Computed properties of Ru2AlSi (P4/mmm)

This crystal was built from RuAl (Pm-3m) by making a 1 + 1 superlattice of Al and Si (001) planes.

How was it computed?
The DFT code relaxed the cell in PBEsol, with the DFT code's soft PAW datasets, plane waves to 420 eV, Gaussian smearing of 0.1 eV. A copy was also relaxed with the machine-learned potential SevenNet-0.

Computing times, on virtual CPUs of a shared Intel Xeon (Granite Rapids) server
Method | k-points | One run
PBEsol | 13×13×7 | 19 s on 1 CPU
r2SCAN | 13×13×7 | 13 s on 1 CPU
SevenNet-0 | n/a | under 1 s on 1 CPU
One run is the wall time to compute the 4-atom cell from scratch, at fixed geometry with those k-points, plus any analysis of its bands, orbitals and charges, which differs between methods.

The plasma energy is the unscreened one, from the bands' slopes on the Fermi surface, which was sampled on a fine grid of its own, and not on the k-mesh. It is not the plasmon's energy, which is shifted by transitions between bands. Among metals that have been measured, Drude fits to optical data mostly come within 10% of such values for simple and noble metals. They are up to about 40% lower for transition metals and their compounds, and lower still for strongly correlated ones. The mean over directions is a root mean square. The resistivity is only the part that phonons cause in a perfect, ordered crystal, by the Boltzmann equation with harmonic phonons and no thermal expansion. In tests, half of 39 compounds measured 1.2 to 2 times PBEsol's, in part from their defects. A third measured more, carbides often several times as much, and a few somewhat less. The mean over directions is the inverse of the mean conductivity, and is near a polycrystal's value.

Where are the atoms?
{"space_group": "P4/mmm (No. 123)", "abc_angstrom": [2.929, 2.929, 5.9], "angles": [90, 90, 90], "sites": [["Si", "1a", 0, 0, 0], ["Al", "1b", 0, 0, 0.5], ["Ru", "2h", 0.5, 0.5, 0.2372]]}

What does the calculation predict?
Formation energy (eV/atom): PBEsol gives −0.743, SevenNet-0 gives −0.727
Volume per atom (Å³): PBEsol gives 12.65, SevenNet-0 gives 12.99
Resistivity from phonons at 300 K (mean over directions), in μΩ cm: PBEsol gives 6.72
Drude plasma energy (mean over directions), in eV: PBEsol gives 6.55

It has no band gap in PBEsol, and the states at the Fermi level are mainly Ru d.

What is known of its stability?
At 0 K, PBEsol finds no imaginary vibration in a supercell of 72 atoms, though SevenNet-0 finds it unstable, with imaginary vibration in a supercell of 16 atoms (down to 31i cm⁻¹).